Relaxed structures: HfW2N3

Hydrostatic pressure was applied to HfW2N3. The atoms and the lattice relaxed at each pressure.

HfW2N3 (P-3m1), at 4 GPa, relaxed in PBE (VASP):
{"group": "P-3m1", "cell": {"a": 3.068, "c": 7.803}, "sites": [["Hf", "1b", 0, 0, 0.5], ["N", "1a", 0, 0, 0], ["N", "2d", "1/3", "2/3", 0.6657], ["W", "2d", "1/3", "2/3", 0.1777]]}

HfW2N3 (P-3m1), at 8 GPa, relaxed in PBE (VASP):
{"group": "P-3m1", "cell": {"a": 3.058, "c": 7.767}, "sites": [["Hf", "1b", 0, 0, 0.5], ["N", "1a", 0, 0, 0], ["N", "2d", "1/3", "2/3", 0.6659], ["W", "2d", "1/3", "2/3", 0.1773]]}

HfW2N3 (P-3m1), at 16 GPa, relaxed in PBE (VASP):
{"group": "P-3m1", "cell": {"a": 3.036, "c": 7.711}, "sites": [["Hf", "1b", 0, 0, 0.5], ["N", "1a", 0, 0, 0], ["N", "2d", "1/3", "2/3", 0.666], ["W", "2d", "1/3", "2/3", 0.177]]}
